Tetragonal LiZn2GaSe4 from first principles

The starting structure is a calculated one, made by putting other elements into a structure from the Materials Project or the Crystallography Open Database and relaxing it with the learned potential PET-OMat.

How was it computed?
Structure relaxed by HSE06 in our DFT code. Relaxed separately: r2SCAN (our DFT code) and the machine-learned potential MACE-MPA-0.

Computing times, on virtual CPUs of a shared AMD EPYC server
Method | k-points | One run
HSE06 (our DFT code) | 6×6×6 | 93 s on 6 CPUs
r2SCAN (our DFT code) | 6×6×6 | 77 s on 1 CPU
SCAN (GPAW) | 6×6×6 | not given
HISS (our DFT code) | 3×3×3 | 80 s on 1 CPU
MACE-MPA-0 | n/a | under 1 s on 1 CPU
One run is the wall time to compute the 8-atom cell from scratch, at fixed geometry with those k-points, plus any analysis of its bands, orbitals and charges, which differs between methods. Semilocal runs correct the energies, forces and stresses of HISS (our DFT code) for a coarse k-mesh, and a single run's time leaves them out.

Where are the atoms?
data_LiZn2GaSe4
_symmetry_space_group_name_H-M 'I-42m'
_symmetry_Int_Tables_number 121
_cell_length_a 5.76
_cell_length_b 5.76
_cell_length_c 11.18
_cell_angle_alpha 90
_cell_angle_beta 90
_cell_angle_gamma 90
loop_
_atom_site_label
_atom_site_fract_x
_atom_site_fract_y
_atom_site_fract_z
Li1 0 0 0
Zn1 0 0.5 0.25
Ga1 0 0 0.5
Se1 0.2573 0.2573 0.1244

What is known of its stability?
At 0 K, HSE06 finds no imaginary vibration at the zone centre.

What does the calculation predict?
Band gap (eV): HSE06 gives 2.70, r2SCAN gives 2.23
Formation energy (eV/atom): HSE06 gives −0.957, r2SCAN gives −0.950, MACE-MPA-0 gives −0.827
Volume per atom (Å³): HSE06 gives 23.19, r2SCAN gives 22.91, MACE-MPA-0 gives 23.79
Bulk modulus (GPa): MACE-MPA-0 gives 46
Harmonic-mean electron mass (m_e): r2SCAN gives 0.176
Harmonic-mean hole mass (m_e): r2SCAN gives 0.42

In HSE06 the gap is direct. vdW-DF2 typically makes a semiconductor's gap 1.0 eV too narrow. VdW-DF2 in the program VASP disagrees on the band gap, giving 1.08 eV.